Ag2CdSiSe2Te2 (Pc)

Ag2CdSiSe2Te2 was built from Ag2CdSiSe2Te2 (Fmm2) by rearranging the Se and Te atoms into a pattern of space group Pc.

Method
Structure relaxed by HSE06 in the program VASP. Relaxed separately: r2SCAN (VASP) and the machine-learned potential PET-OMat-S.

Computing times, on virtual CPUs of a shared AMD EPYC server
Method | k-points | One run
HSE06 (VASP) | 2×2×2 | 12 min on 16 CPUs
r2SCAN (VASP) | 5×5×4 | 3.2 min on 16 CPUs
TM (VASP) | 5×5×4 | 6.7 min on 8 CPUs
sX-LDA (VASP) | 2×2×2 | 17 min on 16 CPUs
PET-OMat-S | n/a | under 1 s on 1 CPU
One run is the wall time to compute the 16-atom cell from scratch, at fixed geometry with those k-points, plus any analysis of its bands, orbitals and charges, which differs between methods. Semilocal runs correct the energies, forces and stresses of HSE06 (VASP) and sX-LDA (VASP) for a coarse k-mesh, and a single run's time leaves them out.

Spin-orbit coupling is left out of the properties listed below, though the crystal holds Te. The HSE06 k-mesh is coarse, which can put its gap about 0.05 eV off.

Structure
data_Ag2CdSiSe2Te2
_symmetry_space_group_name_H-M 'Pc'
_symmetry_Int_Tables_number 7
_cell_length_a 7.515
_cell_length_b 8.582
_cell_length_c 8.59
_cell_angle_alpha 90
_cell_angle_beta 124.11
_cell_angle_gamma 90
loop_
_atom_site_label
_atom_site_fract_x
_atom_site_fract_y
_atom_site_fract_z
Si1 0.4789 0.2386 0.2289
Se1 0.2538 0.027 0.1267
Te1 0.2353 0.4733 0.1196
Ag1 0.0029 0.0099 0.2552
Ag2 0.9537 0.4823 0.2334
Cd1 0.4793 0.2443 0.7432
Se2 0.7008 0.2364 0.1249
Te2 0.7264 0.2433 0.5836

Stability
At 0 K, PET-OMat-S finds no imaginary vibration at the zone centre.

Properties
Band gap (eV): HSE06 gives 1.03, r2SCAN gives 0.55
Formation energy (eV/atom): HSE06 gives −0.369, r2SCAN gives −0.320, PET-OMat-S gives −0.265
Volume per atom (Å³): HSE06 gives 28.67, r2SCAN gives 28.48, PET-OMat-S gives 29.32
Bulk modulus (GPa): PET-OMat-S gives 41

In HSE06 the gap is direct in this ordered cell. PBEsol in the program VASP disagrees on the band gap, giving 0.16 eV. Local-orbital vdW-DF-cx in the program SIESTA disagrees on the band gap, giving 0.20 eV.